Relaxed structures: WAl3

In WAl3, one W atom in 8 was replaced by Mn, Mo or Ta. All runs used one cell of 32 atoms, in which the atoms and the lattice relaxed.

WAl3 (Pmm2), relaxed in HSE06:
{"group": "Pmm2", "cell": {"a": 2.763, "b": 4.577, "c": 4.809}, "sites": [["Al", "1b", 0, 0.5, 0.6873], ["Al", "1c", 0.5, 0, 0.5048], ["Al", "1d", 0.5, 0.5, 0.1838], ["W", "1a", 0, 0, 0.9975]]}

Mn substituting for W in WAl3 (Pmm2), 1 in 8, spin-polarized, relaxed in r2SCAN:
{"group": "Imm2", "cell": {"a": 9.128, "b": 11.035, "c": 9.613}, "sites": [["Al", "4c", 0.2488, 0, 0.3412], ["Al", "4c", 0.2498, 0, 0.8435], ["Al", "4d", 0, 0.1252, 0.7549], ["Al", "4d", 0, 0.1273, 0.2504], ["Al", "4d", 0, 0.3745, 0.7522], ["Al", "4d", 0, 0.3748, 0.2532], ["Al", "8e", 0.2482, 0.1262, 0.0912], ["Al", "8e", 0.2485, 0.249, 0.8441], ["Al", "8e", 0.2497, 0.1249, 0.5912], ["Mn", "2a", 0, 0, 0.9974], ["W", "2a", 0, 0, 0.4989], ["W", "2b", 0, 0.5, 0.5], ["W", "2b", 0, 0.5, 0.9995], ["W", "4d", 0, 0.2491, 0.5001], ["W", "4d", 0, 0.2525, 0.0004]]}

Mn substituting for W in WAl3 (Pmm2), 1 in 8, spin-polarized, relaxed in PBEsol:
{"group": "Imm2", "cell": {"a": 9.112, "b": 11.02, "c": 9.579}, "sites": [["Al", "4c", 0.2472, 0, 0.8452], ["Al", "4c", 0.2491, 0, 0.3417], ["Al", "4d", 0, 0.1245, 0.7568], ["Al", "4d", 0, 0.1259, 0.2493], ["Al", "4d", 0, 0.3745, 0.7521], ["Al", "4d", 0, 0.3751, 0.2538], ["Al", "8e", 0.2469, 0.1252, 0.09], ["Al", "8e", 0.2492, 0.2496, 0.8436], ["Al", "8e", 0.2494, 0.1249, 0.5912], ["Mn", "2a", 0, 0, 0.9967], ["W", "2a", 0, 0, 0.499], ["W", "2b", 0, 0.5, 0.5003], ["W", "2b", 0, 0.5, 0.9999], ["W", "4d", 0, 0.2493, 0.5001], ["W", "4d", 0, 0.2524, 0.0004]]}

Mo substituting for W in WAl3 (Pmm2), 1 in 8, relaxed in r2SCAN:
{"group": "Imm2", "cell": {"a": 9.134, "b": 11.042, "c": 9.631}, "sites": [["Al", "4c", 0.2497, 0, 0.8434], ["Al", "4c", 0.2498, 0, 0.3429], ["Al", "4d", 0, 0.1251, 0.7526], ["Al", "4d", 0, 0.1254, 0.2524], ["Al", "4d", 0, 0.375, 0.7525], ["Al", "4d", 0, 0.3751, 0.2526], ["Al", "8e", 0.2497, 0.2498, 0.8433], ["Al", "8e", 0.2499, 0.1253, 0.0916], ["Al", "8e", 0.2499, 0.1249, 0.5914], ["Mo", "2a", 0, 0, 0.9996], ["W", "2a", 0, 0, 0.4993], ["W", "2b", 0, 0.5, 0.4996], ["W", "2b", 0, 0.5, 0.9995], ["W", "4d", 0, 0.25, 0.4995], ["W", "4d", 0, 0.2511, 0.9995]]}

Mo substituting for W in WAl3 (Pmm2), 1 in 8, relaxed in PBEsol:
{"group": "Imm2", "cell": {"a": 9.136, "b": 11.036, "c": 9.615}, "sites": [["Al", "4c", 0.2496, 0, 0.8434], ["Al", "4c", 0.2498, 0, 0.3429], ["Al", "4d", 0, 0.125, 0.7531], ["Al", "4d", 0, 0.1254, 0.2525], ["Al", "4d", 0, 0.375, 0.7528], ["Al", "4d", 0, 0.3751, 0.253], ["Al", "8e", 0.2498, 0.2498, 0.8432], ["Al", "8e", 0.2498, 0.1252, 0.091], ["Al", "8e", 0.2499, 0.1249, 0.5909], ["Mo", "2a", 0, 0, 0.9998], ["W", "2a", 0, 0, 0.4995], ["W", "2b", 0, 0.5, 0.4999], ["W", "2b", 0, 0.5, 0.9997], ["W", "4d", 0, 0.2499, 0.4997], ["W", "4d", 0, 0.2511, 0.9998]]}

Mo substituting for W in WAl3 (Pmm2), 1 in 8, relaxed in HSE06:
{"group": "Imm2", "cell": {"a": 9.152, "b": 11.056, "c": 9.615}, "sites": [["Al", "4c", 0.2495, 0, 0.8439], ["Al", "4c", 0.2499, 0, 0.3433], ["Al", "4d", 0, 0.1251, 0.7524], ["Al", "4d", 0, 0.1254, 0.2521], ["Al", "4d", 0, 0.375, 0.7525], ["Al", "4d", 0, 0.3752, 0.2526], ["Al", "8e", 0.2497, 0.2497, 0.8438], ["Al", "8e", 0.2499, 0.1252, 0.0919], ["Al", "8e", 0.25, 0.1248, 0.5917], ["Mo", "2a", 0, 0, 0.9987], ["W", "2a", 0, 0, 0.4984], ["W", "2b", 0, 0.5, 0.499], ["W", "2b", 0, 0.5, 0.9989], ["W", "4d", 0, 0.25, 0.4988], ["W", "4d", 0, 0.2508, 0.9988]]}

Ta substituting for W in WAl3 (Pmm2), 1 in 8, relaxed in r2SCAN:
{"group": "Imm2", "cell": {"a": 9.17, "b": 11.058, "c": 9.657}, "sites": [["Al", "4c", 0.2476, 0.5, 0.3417], ["Al", "4c", 0.2497, 0, 0.3423], ["Al", "4d", 0, 0.125, 0.751], ["Al", "4d", 0, 0.1265, 0.2536], ["Al", "4d", 0, 0.3747, 0.2526], ["Al", "4d", 0, 0.3749, 0.7524], ["Al", "8e", 0.2487, 0.249, 0.8443], ["Al", "8e", 0.2489, 0.3738, 0.5923], ["Al", "8e", 0.2497, 0.3752, 0.091], ["Ta", "2a", 0, 0, 0.9995], ["W", "2a", 0, 0, 0.4991], ["W", "2b", 0, 0.5, 0.4992], ["W", "2b", 0, 0.5, 0.9991], ["W", "4d", 0, 0.2497, 0.4995], ["W", "4d", 0, 0.2524, 0]]}

Ta substituting for W in WAl3 (Pmm2), 1 in 8, relaxed in PBEsol:
{"group": "Imm2", "cell": {"a": 9.171, "b": 11.053, "c": 9.64}, "sites": [["Al", "4c", 0.2477, 0.5, 0.3416], ["Al", "4c", 0.2497, 0, 0.3423], ["Al", "4d", 0, 0.1251, 0.7514], ["Al", "4d", 0, 0.1265, 0.2539], ["Al", "4d", 0, 0.3747, 0.253], ["Al", "4d", 0, 0.375, 0.7527], ["Al", "8e", 0.2487, 0.249, 0.8442], ["Al", "8e", 0.2489, 0.3739, 0.5918], ["Al", "8e", 0.2497, 0.3752, 0.0906], ["Ta", "2a", 0, 0, 0.9998], ["W", "2a", 0, 0, 0.4993], ["W", "2b", 0, 0.5, 0.4994], ["W", "2b", 0, 0.5, 0.9993], ["W", "4d", 0, 0.2497, 0.4998], ["W", "4d", 0, 0.2522, 0.0002]]}

Ta substituting for W in WAl3 (Pmm2), 1 in 8, relaxed in HSE06:
{"group": "Imm2", "cell": {"a": 9.196, "b": 11.069, "c": 9.645}, "sites": [["Al", "4c", 0.2478, 0.5, 0.3423], ["Al", "4c", 0.2498, 0, 0.3431], ["Al", "4d", 0, 0.1248, 0.7511], ["Al", "4d", 0, 0.1265, 0.2534], ["Al", "4d", 0, 0.3747, 0.2524], ["Al", "4d", 0, 0.3749, 0.7522], ["Al", "8e", 0.2485, 0.249, 0.8449], ["Al", "8e", 0.249, 0.3739, 0.5924], ["Al", "8e", 0.2497, 0.3751, 0.0913], ["Ta", "2a", 0, 0, 0.999], ["W", "2a", 0, 0, 0.4985], ["W", "2b", 0, 0.5, 0.4982], ["W", "2b", 0, 0.5, 0.9983], ["W", "4d", 0, 0.2497, 0.4988], ["W", "4d", 0, 0.2528, 0.9994]]}
